Relaxed structures: Hg12S11I

A second I atom was put on S sites at different distances from the first, in I-doped HgS. All runs used one cell of 24 atoms, in which the atoms and the lattice relaxed.

Hg12S11I (C2), relaxed in PBE:
{"group": "C2", "cell": {"a": 15.95, "b": 8.749, "c": 9.949, "beta": 92.38}, "sites": [["Hg", "2a", 0, 0.1527, 0], ["Hg", "2a", 0, 0.6132, 0], ["Hg", "4c", 0.055, 0.4308, 0.3333], ["Hg", "4c", 0.1008, 0.9077, 0.286], ["Hg", "4c", 0.1884, 0.191, 0.6526], ["Hg", "4c", 0.1979, 0.686, 0.6751], ["Hg", "4c", 0.244, 0.3535, 0.9972], ["I", "2b", 0, 0.7983, 0.5], ["S", "2b", 0, 0.2684, 0.5], ["S", "4c", 0.1078, 0.6122, 0.1738], ["S", "4c", 0.1117, 0.1552, 0.1631], ["S", "4c", 0.1411, 0.3668, 0.817], ["S", "4c", 0.1451, 0.858, 0.8362], ["S", "4c", 0.2454, 0.0226, 0.4906]]}

Hg6S5I (P1), close pair, relaxed in PBE:
24
Lattice="-5.8897 7.6377 0.1171 -5.4812 -7.4456 -0.1766 0.0327 0.187 9.9965" pbc="T T T"
Hg -1.223 -0.019 0.387
Hg -3.228 3.605 0.414
S -6.346 2.34 1.106
S -4.106 -1.656 1.253
S -8.881 -2.062 1.775
S -1.238 1.315 2.371
Hg -2.83 -2.531 3.025
Hg -7.362 1.491 3.061
Hg -7.475 -2.839 3.499
Hg -10.685 0.903 3.507
I -4.073 0.51 4.665
S -8.719 0.491 4.752
S -7.259 4.208 4.757
S -5.901 -3.477 5.166
Hg -4.323 4.725 6.135
Hg -5.547 -0.598 6.548
Hg -8.726 3.426 6.454
Hg -7.172 -4.426 6.955
S -4.112 -5.025 8.152
S -6.753 -1.332 8.434
I -6.549 6.128 8.504
S -3 2.013 8.849
Hg -4.008 -3.215 9.661
Hg -6.544 0.575 9.814

Hg6S5I (P1), far pair, relaxed in PBE:
24
Lattice="-5.5631 9.0482 -0.11 -4.6445 -8.5112 0.1244 -0.0413 -0.1369 9.8129" pbc="T T T"
Hg -3.682 4.736 -0.04
Hg -2.739 -4.623 0.086
Hg -3.461 -0.107 0.289
I -5.435 -6.624 1.62
S -6.563 2.029 1.72
S -2.85 -2.961 1.754
S -8.404 -2.143 1.778
Hg -9.258 1.332 3.161
Hg -6.875 5.197 3.182
Hg -5.025 1.155 3.32
Hg -6.948 -2.986 3.428
S -7.896 0.311 4.797
S -5.365 4.382 4.803
S -3.494 0.303 4.899
S -5.449 -3.689 5.103
Hg -5.084 -0.546 6.424
Hg -6.808 3.594 6.504
Hg -6.98 -4.604 6.642
Hg -9.265 -0.515 6.551
S -6.699 -1.316 7.996
S -8.339 2.689 8.053
S -3.761 2.927 8.12
I -6.389 7.167 8.208
Hg -6.591 0.306 9.745
